Relaxed structures: PtCu3

Films of PtCu3 with (110) faces were cut to different thicknesses. Each has the bulk's composition, and bare surfaces. Indices refer to the conventional cell of the ordered crystal (Pmmm). On the cubic axes of the simpler crystal in which Cu and Pt aren't told apart, (110) is of the type {111}. The in-plane lattice was held at the bulk's, and all atoms relaxed.

PtCu3 (Pmmm), relaxed in PBE (Quantum ESPRESSO):
{"group": "Pmmm", "cell": {"a": 2.72, "b": 3.585, "c": 5.304}, "sites": [["Cu", "1c", 0, 0, 0.5], ["Cu", "2t", 0.5, 0.5, 0.2607], ["Pt", "1a", 0, 0, 0]]}

The (110) surface of PtCu3 (Pmmm), 4.3 Å film, relaxed in PBE (Quantum ESPRESSO):
8
Lattice="5.304 0 0 0 4.5 0 0 0 15.1726" pbc="T T F"
Cu 1.351 0.574 6.509
Cu 3.953 0.574 6.509
Pt 0 2.848 6.512
Cu 2.652 2.834 6.533
Cu 2.652 1.271 8.64
Pt 0 1.256 8.661
Cu 1.351 3.53 8.664
Cu 3.953 3.53 8.664

The (110) surface of PtCu3 (Pmmm), 6.5 Å film, relaxed in PBE (Quantum ESPRESSO):
12
Lattice="5.304 0 0 0 4.5 0 0 0 17.3452" pbc="T T F"
Cu 1.365 0.522 6.524
Cu 3.939 0.522 6.524
Pt 0 2.787 6.499
Cu 2.652 2.786 6.524
Pt 0 1.236 8.673
Cu 2.652 1.236 8.673
Cu 1.376 3.486 8.673
Cu 3.928 3.486 8.673
Cu 1.365 1.951 10.822
Cu 3.939 1.951 10.822
Pt 0 4.186 10.846
Cu 2.652 4.186 10.822

The (110) surface of PtCu3 (Pmmm), 8.7 Å film, relaxed in PBE (Quantum ESPRESSO):
16
Lattice="5.304 0 0 0 4.5 0 0 0 19.5178" pbc="T T F"
Cu 1.366 0.485 6.538
Cu 3.938 0.485 6.538
Pt 0 2.749 6.492
Cu 2.652 2.741 6.526
Pt 0 1.206 8.682
Cu 2.652 1.199 8.691
Cu 1.379 3.45 8.666
Cu 3.925 3.45 8.666
Pt 0 4.135 10.836
Cu 2.652 4.141 10.827
Cu 1.379 1.89 10.852
Cu 3.925 1.89 10.852
Cu 1.366 0.355 12.98
Cu 3.938 0.355 12.98
Pt 0 2.592 13.026
Cu 2.652 2.599 12.992
